Relaxed structures: HfTiO4

The outermost plane of O on both faces of a (001) film of HfTiO4 was replaced by Se or Te. The film has 12 atoms in its cell. They relaxed, at the in-plane lattice that an earlier step gave it.

A (001) film of HfTiO4, about 7 Å thick (on the ordered crystal's own axes), relaxed in PBEsol (GPAW):
12
Lattice="3.8848 0 0 -1.9424 5.3833 0 0 0 18.9216" pbc="T T F"
O 0 2.17 6.534
O 0 5.226 7.169
Hf 0 0.416 7.486
Ti 0 3.328 7.912
O 1.942 3.722 7.927
O 0 1.61 9.024
O 0 3.999 9.898
O 1.942 1.887 10.994
Ti 0 2.281 11.009
Hf 0 5.193 11.436
O 0 0.383 11.753
O 0 3.439 12.387

A (001) film of HfTiO4, about 7 Å thick (on the ordered crystal's own axes), with Se for the outermost O, relaxed in PBEsol (GPAW):
12
Lattice="3.8848 0 0 -1.9424 5.3833 0 0 0 18.8303" pbc="T T F"
Se 0 2.399 5.742
O 0 5.272 7.195
Hf 0 0.452 7.339
Ti 0 3.479 7.979
O 1.942 3.823 7.993
O 0 1.678 8.837
O 0 3.93 9.993
O 1.942 1.786 10.837
Ti 0 2.13 10.851
Hf 0 5.156 11.491
O 0 0.337 11.635
Se 0 3.21 13.088

A (001) film of HfTiO4, about 7 Å thick (on the ordered crystal's own axes), with Te for the outermost O, relaxed in PBEsol (GPAW):
12
Lattice="3.8848 0 0 -1.9424 5.3833 0 0 0 18.8303" pbc="T T F"
Te 0 2.475 5.461
O 0 5.305 7.222
Hf 0 0.462 7.304
Ti 0 3.528 8.023
O 1.942 3.849 7.987
O 0 1.699 8.796
O 0 3.909 10.034
O 1.942 1.76 10.843
Ti 0 2.08 10.807
Hf 0 5.146 11.526
O 0 0.303 11.609
Te 0 3.133 13.369
